Relaxed structures from a DFT study of Zn on Ge's site in GeO2 (P3121)

They can include metastable forms and reference structures, such as a clean host or a free molecule. Learned potentials proposed many of the starting structures, and made any amorphous part.

A periodic cell (Ge53O108Zn, charge +3, atomic moments summing to 0.8 μB), relaxed in r2SCAN:
162
Lattice="7.4813 -4.3193 -11.3487 0 8.6387 -11.3487 7.4813 4.3193 11.3487" pbc="T T T"
O 7.971 2.48 -17.497
Ge 6.271 2.411 -16.988
O 5.708 3.993 -16.545
O 8.614 5.62 -15.601
O 3.704 5.727 -15.634
O 6.262 1.367 -15.529
Ge 7.241 -0.001 -15.13
Ge 9.698 4.326 -15.129
Ge 4.701 4.374 -15.126
O 8.722 2.895 -14.68
O 11.182 7.235 -14.623
O 6.167 7.33 -14.648
O 5.782 4.676 -13.771
O 10.703 4.626 -13.712
O 8.348 0.286 -13.649
Ge 6.424 6.241 -13.28
Ge 8.916 2.038 -13.171
Ge 11.39 6.18 -13.221
O 3.047 5.983 -12.868
O 5.548 1.684 -12.776
O 8.102 6.006 -12.8
Ge 8.804 -1.038 -12.255
O 7.99 2.668 -11.843
O 5.596 6.843 -11.845
O 10.595 6.892 -11.818
Ge 3.87 6.68 -11.485
Ge 6.309 2.397 -11.354
Ge 8.913 6.664 -11.38
O 3.433 8.308 -10.966
O 8.356 -0.142 -10.854
O 10.713 3.931 -10.867
O 5.719 3.979 -10.895
O 8.326 8.258 -10.886
O 13.276 8.26 -10.854
O 6.136 1.316 -9.966
O 8.661 5.642 -9.962
O 3.668 5.715 -10.001
O 11.173 1.329 -9.877
O 1.495 8.26 -9.906
O 13.819 5.731 -9.823
Ge 7.243 0.04 -9.478
Ge 9.696 4.303 -9.464
Ge 4.679 4.359 -9.523
Zn 4.515 8.638 -9.451
Ge 7.412 8.638 -9.456
Ge 12.255 8.638 -9.456
O 6.339 -1.415 -9.089
O 3.691 2.992 -9.034
O 8.667 2.964 -8.98
O 11.223 7.297 -8.974
O 1.502 9.066 -9.029
O 6.17 7.447 -8.929
O 8.228 0.367 -8.06
O 5.678 4.739 -8.113
O 10.705 4.668 -8.065
O 13.277 9.016 -8.059
O 8.33 9.018 -8.029
O 3.421 8.974 -7.947
Ge 6.391 -2.351 -7.581
Ge 8.886 1.927 -7.565
Ge 3.918 1.951 -7.633
Ge 11.333 6.232 -7.572
Ge 6.342 6.259 -7.57
O 5.569 1.726 -7.089
O 10.554 1.67 -7.062
O 8.018 6.045 -7.126
O 8.05 -2.571 -7.04
O 12.973 5.923 -6.984
O 3.01 5.746 -6.786
Ge 1.324 5.356 -6.658
O 3.036 2.702 -6.274
O 5.564 -1.586 -6.221
O 8.075 2.627 -6.162
O 5.496 7.011 -6.22
O 10.511 6.951 -6.188
O 13.029 2.634 -6.137
O 10.526 -1.661 -6.041
Ge 3.908 -1.86 -5.691
Ge 1.433 2.279 -5.74
Ge 6.398 2.417 -5.688
Ge 8.844 6.701 -5.696
Ge 8.832 -1.901 -5.613
Ge 11.347 2.376 -5.649
Ge 3.905 6.697 -5.566
O 0.865 4.031 -5.262
O 3.215 -0.307 -5.203
O 10.72 3.943 -5.167
O 5.794 4.016 -5.232
O 3.198 8.257 -5.19
O 8.18 8.258 -5.226
O 8.231 -0.324 -5.143
O 6.173 1.388 -4.265
O 8.643 5.637 -4.303
O 6.166 9.949 -4.263
O 11.179 1.32 -4.238
O 1.239 1.425 -4.23
O 3.789 5.697 -4.117
Ge 12.18 -0.053 -3.786
Ge 2.215 -0.007 -3.783
Ge 7.196 0.044 -3.763
Ge 4.838 4.318 -3.78
Ge 9.689 4.32 -3.782
Ge 7.196 8.596 -3.802
O 3.789 2.94 -3.441
O 13.739 2.957 -3.379
O 8.643 3.005 -3.258
O 6.172 7.254 -3.295
O 11.178 7.323 -3.324
O 8.612 11.658 -3.309
O 13.194 0.327 -2.371
O 3.199 0.379 -2.375
O 10.724 4.696 -2.4
O 8.236 8.963 -2.425
O 8.185 0.38 -2.342
O 5.797 4.622 -2.332
Ge 3.904 1.937 -1.993
Ge 8.834 10.54 -1.95
Ge 8.843 1.938 -1.868
Ge 13.752 1.91 -1.924
Ge 6.399 6.22 -1.876
Ge 11.348 6.264 -1.915
O 10.511 1.685 -1.376
O 0.488 1.839 -1.415
O 8.076 6.011 -1.4
O 5.495 1.623 -1.339
O 3.036 5.931 -1.29
O 5.565 10.225 -1.342
O 3.008 2.888 -0.773
O 12.972 2.714 -0.577
O 5.569 6.91 -0.474
O 10.555 6.967 -0.502
O 8.052 11.206 -0.521
O 8.017 2.591 -0.437
Ge 6.341 2.377 0.009
Ge 11.332 2.405 0.009
Ge 8.887 6.711 0.003
Ge 6.392 10.989 0.018
Ge 3.917 6.685 0.068
O 5.674 3.896 0.547
O 10.7 3.968 0.496
O 8.228 8.271 0.496
O 6.17 1.192 1.37
O 11.223 1.342 1.412
O 8.67 5.677 1.419
Ge 9.697 4.334 1.9
Ge 7.242 8.597 1.915
Ge 4.678 4.279 1.959
O 3.663 2.928 2.439
O 8.66 2.998 2.4
O 6.137 7.319 2.402
O 5.722 4.656 3.329
O 10.719 4.704 3.299
O 8.354 8.777 3.293
Ge 8.913 1.974 3.817
Ge 6.31 6.239 3.791
Ge 3.865 1.962 3.923
O 10.593 1.744 4.258
O 5.59 1.79 4.282
O 7.99 5.964 4.281
O 8.098 2.631 5.235
Ge 6.42 2.397 5.714
O 5.775 3.961 6.203

A periodic cell (Ge23O48Zn, charge +4), relaxed in r2SCAN:
72
Lattice="-4.9875 -8.6387 0 -9.9751 0 0 0 0 -11.3487" pbc="T T T"
Ge -8.687 -6.279 -11.335
Ge -10.979 -1.984 -11.32
O -1.548 -0.35 -10.897
O -9.381 -4.759 -10.837
O -4.118 -4.431 -10.814
O -6.603 -0.294 -10.753
O -13.642 -7.811 -9.919
O -8.718 -7.456 -9.947
O -6.361 -2.946 -9.9
O -11.145 -2.861 -9.794
Ge -5.289 -4.296 -9.498
O -7.958 -0.051 -9.546
Ge -2.46 -0.013 -9.456
Ge -10.298 -4.349 -9.394
Zn -5.227 -0.019 -9.355
O -6.145 -5.783 -9.112
O -11.408 -5.665 -8.979
O -3.71 -1.222 -8.935
O -11.695 -8.309 -8.143
O -9.117 -4.217 -8.087
O -4.364 -3.917 -8.05
O -6.546 -8.297 -8.014
Ge -6.011 -6.666 -7.585
Ge -11.285 -6.64 -7.518
Ge -3.681 -2.396 -7.541
O -9.586 -7.026 -7.125
O -4.357 -6.821 -7.042
O -2.035 -2.68 -7.043
Ge -8.685 -3.333 -6.665
O -6.987 -2.958 -6.717
O -7.012 -5.99 -6.297
O -4.561 -1.562 -6.268
O -9.525 -1.889 -6.162
O -11.951 -5.918 -6.085
Ge -8.635 -6.398 -5.785
Ge -1.24 -1.948 -5.65
Ge -3.643 -6.178 -5.56
Ge -6.127 -1.919 -5.557
O -9.182 -4.652 -5.365
O -6.84 -0.35 -5.21
O -1.808 -0.355 -5.202
O -4.242 -4.598 -5.056
O -8.799 -7.278 -4.283
O -11.357 -3.046 -4.263
O -13.831 -7.259 -4.191
O -6.153 -2.812 -4.021
Ge -12.807 -8.637 -3.777
Ge -7.778 -8.636 -3.783
Ge -10.255 -4.333 -3.846
Ge -5.291 -4.29 -3.687
O -11.119 -5.811 -3.522
O -6.384 -5.578 -3.256
O -8.826 -1.381 -3.341
O -3.791 -1.377 -3.292
O -9.185 -4.035 -2.491
O -6.803 -8.279 -2.359
O -11.825 -8.283 -2.348
O -4.185 -3.986 -2.189
Ge -11.103 -6.72 -1.999
Ge -8.59 -2.457 -1.97
Ge -6.243 -6.692 -1.882
Ge -3.606 -2.246 -1.786
O -4.55 -6.755 -1.373
O -6.924 -2.707 -1.439
O -9.539 -7.088 -1.294
O -1.982 -2.656 -1.279
Ge -3.698 -5.308 -0.896
O -11.977 -5.696 -0.834
O -7.036 -5.991 -0.474
O -9.316 -1.826 -0.486
O -4.535 -1.615 -0.434
Ge -6.226 -1.985 -0.02

A periodic cell (Ge53O108Zn, charge +4), relaxed in r2SCAN:
162
Lattice="7.4813 -4.3193 -11.3487 0 8.6387 -11.3487 7.4813 4.3193 11.3487" pbc="T T T"
O 7.996 2.471 -17.49
Ge 6.297 2.432 -16.973
O 5.766 4.017 -16.493
O 8.619 5.612 -15.628
O 3.742 5.75 -15.599
O 6.271 1.383 -15.519
Ge 9.72 4.322 -15.177
Ge 7.242 0.008 -15.139
Ge 4.726 4.386 -15.096
O 8.729 2.911 -14.703
O 11.22 7.217 -14.657
O 6.151 7.368 -14.626
O 10.741 4.613 -13.766
O 8.344 0.311 -13.657
O 5.736 4.736 -13.693
Ge 11.452 6.155 -13.268
Ge 8.904 2.07 -13.186
Ge 6.387 6.305 -13.24
O 5.56 1.711 -12.771
O 3.019 6.032 -12.814
O 8.056 6.026 -12.764
Ge 8.802 -0.997 -12.271
O 7.989 2.729 -11.863
O 10.647 6.852 -11.864
O 5.529 6.96 -11.812
Ge 6.313 2.447 -11.36
Ge 3.837 6.65 -11.415
Ge 8.976 6.647 -11.4
O 8.336 -0.109 -10.871
O 10.723 3.945 -10.875
O 5.685 4.02 -10.896
O 8.45 8.273 -10.924
O 3.455 8.34 -10.786
O 13.28 8.255 -10.846
O 6.147 1.379 -9.959
O 8.715 5.674 -9.951
O 11.164 1.326 -9.911
O 3.688 5.747 -9.907
O 13.794 5.693 -9.82
Ge 7.233 0.077 -9.489
Ge 4.691 4.348 -9.48
Ge 9.729 4.314 -9.454
O 2.088 8.566 -9.543
Ge 7.596 8.63 -9.463
Ge 12.248 8.64 -9.456
Zn 4.821 8.604 -9.395
O 6.322 -1.379 -9.104
O 3.68 3 -9.006
O 8.681 2.987 -8.979
O 11.228 7.291 -8.978
O 6.342 7.421 -8.942
O 8.232 0.38 -8.074
O 5.735 4.725 -8.106
O 10.747 4.667 -8.059
O 3.394 8.956 -8.134
O 13.27 9.03 -8.063
O 8.448 8.995 -8.003
Ge 6.391 -2.336 -7.611
Ge 3.906 1.939 -7.614
Ge 8.887 1.939 -7.569
Ge 6.412 6.234 -7.557
Ge 11.361 6.238 -7.568
O 8.074 -2.582 -7.12
O 5.559 1.726 -7.074
O 10.552 1.665 -7.065
O 8.069 6.01 -7.078
O 13.004 5.955 -6.98
O 3.01 5.714 -6.808
Ge 1.319 5.334 -6.661
O 3.016 2.692 -6.265
O 5.474 7.048 -6.309
O 5.614 -1.584 -6.208
O 8.076 2.635 -6.166
O 10.553 6.969 -6.18
O 10.492 -1.699 -6.087
O 13.036 2.607 -6.147
Ge 1.415 2.26 -5.734
Ge 6.403 2.427 -5.688
Ge 11.353 2.373 -5.657
Ge 8.897 6.708 -5.666
Ge 8.79 -1.919 -5.647
Ge 3.961 -1.834 -5.649
Ge 3.911 6.676 -5.603
O 0.858 4.02 -5.265
O 3.191 8.244 -5.261
O 3.244 -0.292 -5.158
O 8.211 -0.34 -5.165
O 10.742 3.947 -5.174
O 5.793 4.034 -5.242
O 8.208 8.262 -5.216
O 6.188 1.412 -4.254
O 8.689 5.655 -4.271
O 6.147 9.906 -4.299
O 11.197 1.313 -4.247
O 1.24 1.419 -4.216
O 3.806 5.712 -4.132
Ge 12.205 -0.062 -3.822
Ge 7.202 0.058 -3.771
Ge 4.846 4.326 -3.783
Ge 9.724 4.32 -3.778
Ge 7.214 8.592 -3.797
Ge 2.232 0.008 -3.744
O 3.802 2.944 -3.435
O 13.749 2.958 -3.396
O 8.678 2.997 -3.278
O 6.201 7.238 -3.31
O 11.197 7.334 -3.315
O 8.62 11.673 -3.283
O 13.257 0.312 -2.435
O 8.201 0.38 -2.355
O 10.758 4.691 -2.393
O 8.223 8.993 -2.404
O 3.186 0.407 -2.314
O 5.798 4.615 -2.326
Ge 13.775 1.9 -1.951
Ge 3.913 1.971 -1.971
Ge 8.883 1.932 -1.891
Ge 6.413 6.217 -1.88
Ge 11.358 6.269 -1.91
Ge 8.798 10.571 -1.91
O 10.543 1.67 -1.386
O 0.51 1.862 -1.427
O 8.086 6.004 -1.399
O 5.628 10.236 -1.366
O 5.476 1.589 -1.274
O 3.022 5.948 -1.306
O 3.006 2.922 -0.76
O 12.998 2.683 -0.591
O 8.056 2.607 -0.468
O 5.569 6.912 -0.49
O 10.559 6.974 -0.499
O 8.081 11.237 -0.439
Ge 6.396 2.374 0.006
Ge 11.356 2.4 -0.002
Ge 3.914 6.699 0.044
Ge 8.893 6.701 0.005
Ge 6.396 10.981 0.045
O 5.71 3.882 0.545
O 10.739 3.969 0.489
O 8.234 8.26 0.504
O 1.371 0.797 1.444
O 6.32 1.178 1.381
O 11.225 1.347 1.409
O 8.682 5.654 1.414
Ge 4.677 4.286 1.916
Ge 9.722 4.32 1.885
Ge 7.231 8.562 1.916
O 3.644 2.913 2.355
O 8.707 2.962 2.384
O 6.142 7.263 2.389
O 5.683 4.617 3.323
O 10.721 4.692 3.303
O 8.333 8.747 3.3
Ge 3.798 1.986 3.849
Ge 8.967 1.982 3.828
Ge 6.307 6.192 3.788
O 5.499 1.677 4.236
O 10.634 1.778 4.304
O 7.983 5.913 4.293
O 8.036 2.603 5.186
Ge 6.367 2.33 5.661
O 5.72 3.9 6.116

A periodic cell (Ge23O48Zn, charge +4), relaxed in r2SCAN:
72
Lattice="-4.9875 -8.6387 0 -9.9751 0 0 0 0 -11.3487" pbc="T T T"
Ge -8.766 -6.207 -11.323
O -4.707 -4.336 -11.109
O -1.855 -0.33 -10.954
O -9.275 -4.596 -10.851
O -8.927 -7.311 -9.932
O -11.264 -2.824 -9.879
O -6.153 -2.789 -9.823
Ge -7.76 -8.549 -9.511
O -12.68 -8.053 -9.458
Ge -10.215 -4.166 -9.424
Ge -5.244 -4.314 -9.315
O -8.637 -1.434 -9.135
O -13.799 -8.63 -9.045
O -6.217 -5.689 -8.979
O -11.322 -5.447 -8.948
O -3.823 -1.281 -8.9
Zn -5.802 -1.188 -8.632
O -11.661 -8.153 -8.272
O -6.736 -8.277 -8.107
O -4.036 -3.961 -8.118
O -9.068 -3.891 -8.085
Ge -11.07 -6.538 -7.613
Ge -6.113 -6.743 -7.512
Ge -3.379 -2.413 -7.542
Ge -8.554 -2.313 -7.528
O -9.416 -6.908 -7.156
O -6.78 -2.297 -7.164
O -4.422 -6.896 -7.099
O -1.723 -2.609 -7.081
O -4.347 -1.671 -6.258
O -6.95 -5.954 -6.18
O -11.899 -6.075 -6.148
O -9.297 -1.571 -6.136
Ge -8.641 -6.2 -5.72
Ge -13.554 -6.361 -5.645
Ge -10.967 -1.863 -5.628
Ge -5.961 -1.885 -5.574
O -1.692 -0.287 -5.279
O -9.299 -4.64 -5.245
O -4.164 -4.77 -5.115
O -6.58 -0.344 -5.044
O -13.815 -7.451 -4.288
O -8.84 -7.289 -4.341
O -6.231 -3.045 -4.29
O -11.26 -2.904 -4.242
Ge -7.777 -8.616 -3.938
Ge -5.32 -4.469 -3.852
Ge -10.317 -4.344 -3.829
Ge -7.735 -0.075 -3.714
O -3.779 -1.412 -3.525
O -11.404 -5.673 -3.408
O -6.44 -5.674 -3.293
O -8.64 -1.532 -3.328
O -6.904 -8.359 -2.41
O -9.39 -4.07 -2.352
O -4.232 -4.004 -2.326
O -11.912 -8.227 -2.223
Ge -3.518 -2.251 -2.028
Ge -6.351 -6.777 -1.895
Ge -11.215 -6.642 -1.938
Ge -8.659 -2.545 -1.889
O -4.631 -6.792 -1.433
O -7.031 -3.106 -1.39
O -9.613 -6.942 -1.325
O -1.993 -2.693 -1.325
Ge -3.809 -5.323 -1.024
O -12.129 -5.685 -0.689
O -4.603 -1.654 -0.74
O -9.418 -1.675 -0.556
O -7.088 -6.055 -0.48
Ge -5.806 -2.811 -0.241
Ge -1.097 -1.873 -0.007

A periodic cell (Ge53O108Zn, charge +4), relaxed in r2SCAN:
162
Lattice="7.4813 -4.3193 -11.3487 0 8.6387 -11.3487 7.4813 4.3193 11.3487" pbc="T T T"
O 8.117 2.714 -17.533
Ge 6.456 2.468 -16.934
O 5.881 4.012 -16.315
O 8.651 5.641 -15.703
O 3.705 5.646 -15.602
O 6.366 1.419 -15.512
Ge 9.747 4.376 -15.176
Ge 7.188 -0.064 -15.122
Ge 4.674 4.306 -15.06
O 6.223 7.27 -14.77
O 8.706 2.993 -14.735
O 11.146 7.244 -14.627
O 10.683 4.672 -13.712
O 8.253 0.37 -13.607
O 5.502 4.848 -13.501
Ge 6.518 6.385 -13.304
Ge 8.807 2.126 -13.226
Ge 11.36 6.228 -13.198
O 7.895 -2.37 -12.763
O 5.439 1.624 -12.778
O 8.133 5.997 -12.776
O 2.979 5.467 -12.742
O 10.388 1.717 -12.629
Ge 8.698 -0.914 -12.241
O 7.811 2.895 -11.989
O 5.53 6.833 -11.877
Ge 4.415 5.46 -11.795
O 10.559 6.972 -11.802
Ge 6.22 2.409 -11.437
Ge 11.34 2.469 -11.322
Ge 8.897 6.712 -11.324
O 5.316 3.96 -10.961
O 8.117 0.054 -10.924
O 10.708 4.045 -10.868
O 8.098 8.225 -10.897
O 13.272 8.267 -10.84
O 3.868 5.689 -10.003
O 11.169 1.431 -9.91
O 6.103 1.585 -9.894
O 8.666 5.688 -9.905
O 13.712 5.665 -9.872
Ge 7.13 0.187 -9.451
Ge 12.229 8.648 -9.46
Ge 7.19 8.662 -9.458
Ge 9.768 4.393 -9.407
O 2.23 9.235 -9.438
Ge 4.652 4.238 -9.248
O 1.353 7.186 -9.168
O 6.169 -1.227 -9.061
O 8.721 3.052 -8.964
O 1.159 8.646 -8.986
Zn 4.062 7.324 -8.898
O 6.093 7.325 -8.858
O 11.236 7.299 -8.922
O 3.557 2.991 -8.804
O 3.355 9.049 -8.316
O 8.184 0.454 -8.081
O 5.897 4.63 -8.096
O 0.861 4.683 -8.077
O 8.206 8.938 -8.055
O 13.242 9.096 -8.078
O 10.814 4.707 -8.021
Ge 6.318 -2.258 -7.617
Ge 8.894 1.984 -7.569
Ge 1.361 6.273 -7.579
Ge 3.806 1.807 -7.47
Ge 6.517 6.184 -7.502
Ge 11.448 6.269 -7.51
O 3.15 6.293 -7.258
O 8.011 -2.462 -7.164
O 5.523 1.682 -7.115
O 10.545 1.657 -7.07
O 8.18 6.003 -7.071
O 13.124 6.077 -6.975
O 10.538 -1.773 -6.187
O 5.496 -1.598 -6.206
O 8.031 2.673 -6.187
O 5.587 6.906 -6.192
O 3.033 2.512 -6.061
O 13.046 2.591 -6.101
O 10.631 6.948 -6.093
Ge 3.851 -1.926 -5.658
Ge 8.843 -1.891 -5.726
Ge 11.36 2.34 -5.658
Ge 6.363 2.389 -5.722
Ge 3.925 6.716 -5.65
Ge 1.364 2.247 -5.566
Ge 8.96 6.696 -5.615
O 5.704 3.96 -5.259
O 8.299 -0.3 -5.209
O 10.683 3.896 -5.191
O 8.239 8.234 -5.171
O 3.306 8.29 -5.204
O 3.221 -0.382 -5.088
O 0.815 3.859 -5.058
O 3.576 5.55 -4.399
O 6.145 1.342 -4.316
O 11.153 1.288 -4.253
O 8.674 5.612 -4.257
O 6.112 9.867 -4.292
Ge 7.223 0.04 -3.859
Ge 4.669 4.256 -3.861
Ge 12.173 -0.066 -3.795
Ge 9.64 4.21 -3.807
Ge 7.157 8.539 -3.803
Ge 2.19 -0.111 -3.673
O 3.635 2.902 -3.42
O 6.118 7.171 -3.386
O 8.573 2.907 -3.305
O 13.51 3.073 -3.251
O 11.149 7.264 -3.268
O 8.775 11.407 -3.225
O 8.098 0.323 -2.355
O 13.211 0.327 -2.408
O 5.57 4.635 -2.393
O 10.649 4.562 -2.393
O 8.077 8.839 -2.329
O 3.086 0.384 -2.228
Ge 8.766 1.885 -1.871
Ge 13.667 1.931 -1.895
Ge 3.773 1.975 -1.923
Ge 11.22 6.133 -1.906
Ge 6.29 6.179 -1.93
Ge 8.829 10.342 -1.821
O 10.432 1.631 -1.38
O 7.942 5.895 -1.386
O 5.543 10.293 -1.353
O 5.383 1.672 -1.315
O 2.895 2.973 -0.718
O 5.5 6.964 -0.554
O 7.947 2.573 -0.467
O 12.885 2.634 -0.494
O 10.441 6.84 -0.491
O 8.074 11.161 -0.466
Ge 6.274 2.39 0.026
Ge 11.225 2.355 0.021
Ge 8.754 6.613 0.007
Ge 6.388 10.998 0.03
O 10.599 3.925 0.501
O 5.699 3.98 0.496
O 8.223 8.22 0.501
O 6.064 1.278 1.406
O 11.116 1.286 1.417
O 8.589 5.62 1.459
Ge 9.609 4.264 1.922
Ge 4.713 4.404 1.896
Ge 7.239 8.612 1.911
O 3.644 3.069 2.346
O 8.598 2.912 2.412
O 6.193 7.316 2.453
O 10.675 4.596 3.303
O 5.723 4.679 3.314
Ge 3.914 2.037 3.725
Ge 8.842 1.87 3.819
Ge 6.378 6.228 3.834
O 5.537 1.63 4.24
O 10.514 1.656 4.31
O 8.049 5.981 4.324
O 8.017 2.547 5.223
Ge 6.34 2.309 5.684
O 5.686 3.873 6.146
O 8.577 5.504 7.163

A periodic cell (Ge23O48Zn, charge +3, atomic moments summing to 0.9 μB), relaxed in r2SCAN:
72
Lattice="-4.9875 -8.6387 0 -9.9751 0 0 0 0 -11.3487" pbc="T T T"
Ge -1.147 -1.955 -11.346
O -6.897 -0.29 -10.982
O -9.296 -4.678 -10.908
O -1.81 -0.384 -10.893
O -4.109 -4.59 -10.731
Zn -10.894 -7.668 -10.09
O -8.91 -7.364 -10.055
O -11.298 -2.97 -9.89
O -6.378 -2.937 -9.943
Ge -10.26 -4.314 -9.484
Ge -5.313 -4.249 -9.47
Ge -2.778 -0.014 -9.473
O -6.337 -5.622 -9.052
O -11.126 -5.849 -9.029
O -3.894 -1.254 -8.934
O -8.252 -1.136 -8.746
O -13.033 -8.57 -8.246
O -11.546 -8.338 -8.15
O -6.761 -8.21 -8.106
O -9.183 -3.946 -8.133
O -4.325 -3.914 -8.046
Ge -6.161 -6.629 -7.612
Ge -3.655 -2.366 -7.567
Ge -11.098 -6.657 -7.403
Ge -8.512 -2.528 -7.377
O -4.472 -6.778 -7.137
O -1.964 -2.628 -7.137
O -9.436 -6.971 -7.012
O -6.881 -2.824 -6.869
O -6.934 -6.001 -6.155
O -9.465 -1.649 -6.216
O -12.018 -5.937 -6.143
O -4.411 -1.677 -6.12
Ge -1.174 -1.929 -5.724
Ge -8.577 -6.267 -5.606
Ge -3.728 -6.224 -5.649
Ge -6.039 -1.968 -5.546
O -9.247 -4.679 -5.237
O -6.816 -0.414 -5.247
O -1.811 -0.362 -5.239
O -4.241 -4.654 -5.041
O -13.868 -7.355 -4.313
O -11.304 -2.96 -4.304
O -8.812 -7.333 -4.218
O -6.21 -2.925 -4.065
Ge -10.263 -4.293 -3.835
Ge -2.818 -0.089 -3.824
Ge -7.825 -0.047 -3.832
Ge -5.319 -4.379 -3.69
O -11.316 -5.652 -3.432
O -6.41 -5.678 -3.284
O -3.838 -1.451 -3.319
O -8.838 -1.386 -3.32
O -11.766 -8.287 -2.464
O -6.808 -8.399 -2.386
O -9.283 -4.001 -2.397
O -4.235 -4.083 -2.174
Ge -11.135 -6.71 -2.046
Ge -6.217 -6.82 -1.939
Ge -8.643 -2.43 -1.905
Ge -3.661 -2.332 -1.815
O -4.518 -6.85 -1.45
O -6.981 -2.688 -1.386
O -9.547 -7.017 -1.349
O -2.029 -2.733 -1.323
Ge -3.725 -5.415 -0.844
O -12.015 -5.9 -0.699
O -6.955 -6.065 -0.518
O -9.458 -1.756 -0.484
O -4.529 -1.672 -0.457
Ge -8.627 -6.204 -0.086
Ge -6.244 -1.875 -0.006

A periodic cell (Ge23O48Zn, charge +4), relaxed in HSE06:
72
Lattice="-4.9875 -8.6387 0 -9.9751 0 0 0 0 -11.3487" pbc="T T T"
Ge -11.039 -1.971 -11.314
O -1.651 -0.39 -10.86
O -9.361 -4.771 -10.813
O -4.129 -4.482 -10.824
O -6.762 -0.46 -10.778
O -8.791 -7.465 -9.996
O -6.364 -3.045 -9.985
O -11.128 -2.877 -9.828
O -7.919 -0.553 -9.74
Zn -10.31 -8.636 -9.47
Ge -7.533 -8.634 -9.456
Ge -5.273 -4.324 -9.514
Ge -10.263 -4.314 -9.404
O -12.91 -8.11 -9.147
O -6.133 -5.764 -9.09
O -11.347 -5.601 -8.936
O -3.803 -1.167 -8.924
O -11.733 -8.186 -8.134
O -9.123 -4.151 -8.091
O -4.378 -3.86 -8.103
O -6.65 -8.238 -8.045
Ge -6.05 -6.661 -7.598
Ge -3.745 -2.357 -7.559
Ge -11.25 -6.534 -7.483
O -9.621 -6.979 -7.05
O -2.112 -2.592 -7.072
O -4.444 -6.837 -7.006
Ge -8.713 -3.32 -6.657
O -7.042 -2.947 -6.653
O -7.043 -5.986 -6.33
O -4.626 -1.592 -6.279
O -9.593 -1.924 -6.173
O -12.038 -5.895 -6.115
Ge -8.62 -6.379 -5.765
Ge -1.288 -1.96 -5.677
Ge -3.694 -6.204 -5.573
Ge -6.149 -1.936 -5.529
O -9.19 -4.647 -5.367
O -6.856 -0.394 -5.175
O -1.816 -0.398 -5.172
O -4.283 -4.657 -5.032
O -8.746 -7.281 -4.302
O -11.397 -3.092 -4.343
O -13.82 -7.282 -4.227
O -6.102 -2.822 -4.019
Ge -10.293 -4.327 -3.884
Ge -12.82 -8.636 -3.783
Ge -7.765 -8.635 -3.782
Ge -5.302 -4.306 -3.686
O -11.081 -5.818 -3.556
O -8.83 -1.353 -3.341
O -3.763 -1.348 -3.263
O -6.401 -5.546 -3.226
O -9.281 -3.975 -2.533
O -11.847 -8.237 -2.389
O -6.802 -8.237 -2.392
O -4.205 -3.982 -2.199
Ge -11.135 -6.697 -2.042
Ge -8.685 -2.431 -1.994
Ge -6.27 -6.675 -1.89
Ge -3.639 -2.25 -1.8
O -7.054 -2.745 -1.455
O -4.6 -6.71 -1.389
O -9.614 -7.043 -1.287
O -2.061 -2.639 -1.234
O -12.025 -5.677 -0.923
Ge -3.723 -5.311 -0.912
O -9.433 -1.8 -0.559
O -7.097 -6.041 -0.498
O -4.643 -1.652 -0.516
Ge -6.271 -2.107 -0.084
Ge -8.73 -6.274 -0.012

A periodic cell (Ge23O48Zn, charge +3, net moment 1 μB), relaxed in HSE06:
72
Lattice="-4.9875 -8.6387 0 -9.9751 0 0 0 0 -11.3487" pbc="T T T"
Ge -8.729 -6.287 -11.344
Ge -11.05 -1.999 -11.321
O -6.67 -0.418 -10.88
O -9.372 -4.785 -10.808
O -4.075 -4.577 -10.782
O -1.675 -0.427 -10.838
O -6.34 -3.049 -10.054
O -8.828 -7.47 -10.002
O -8.576 -0.37 -9.873
O -11.134 -2.905 -9.838
Zn -10.488 -8.637 -9.46
Ge -7.6 -8.637 -9.458
Ge -5.274 -4.301 -9.536
Ge -10.26 -4.335 -9.38
O -13.554 -8.214 -9.058
O -6.146 -5.732 -9.078
O -11.329 -5.586 -8.864
O -3.84 -1.166 -8.913
O -6.667 -8.207 -8.075
O -9.064 -4.062 -8.131
O -4.387 -3.851 -8.107
O -11.668 -8.214 -8.041
Ge -6.067 -6.635 -7.594
Ge -3.743 -2.35 -7.572
Ge -11.218 -6.649 -7.475
O -9.523 -6.879 -7.05
O -2.099 -2.576 -7.089
O -4.459 -6.838 -7.009
Ge -8.694 -3.287 -6.66
O -7.022 -2.927 -6.65
O -6.986 -5.963 -6.269
O -9.586 -1.897 -6.178
O -4.569 -1.63 -6.227
O -11.998 -5.927 -6.112
Ge -8.582 -6.337 -5.73
Ge -1.285 -1.951 -5.69
Ge -3.653 -6.218 -5.6
Ge -6.115 -1.939 -5.52
O -9.151 -4.604 -5.342
O -6.821 -0.406 -5.152
O -1.803 -0.386 -5.177
O -4.263 -4.681 -5.042
O -11.383 -3.076 -4.351
O -8.722 -7.267 -4.28
O -13.809 -7.293 -4.247
O -6.08 -2.856 -4.024
Ge -10.267 -4.293 -3.868
Ge -12.807 -8.637 -3.784
Ge -7.753 -8.637 -3.783
Ge -5.28 -4.34 -3.696
O -11.061 -5.782 -3.543
O -3.733 -1.371 -3.286
O -8.816 -1.345 -3.321
O -6.391 -5.562 -3.213
O -9.249 -3.953 -2.522
O -6.787 -8.251 -2.39
O -11.811 -8.227 -2.415
O -4.161 -4.033 -2.224
Ge -11.101 -6.697 -2.046
Ge -8.635 -2.417 -1.965
Ge -6.269 -6.688 -1.874
Ge -3.588 -2.3 -1.836
O -7.005 -2.71 -1.453
O -4.596 -6.741 -1.383
O -9.554 -7.008 -1.34
O -1.992 -2.672 -1.298
O -12.007 -5.707 -0.918
Ge -3.705 -5.349 -0.906
O -9.441 -1.797 -0.555
O -7.085 -6.064 -0.475
O -4.528 -1.762 -0.514
Ge -6.226 -1.983 -0.092
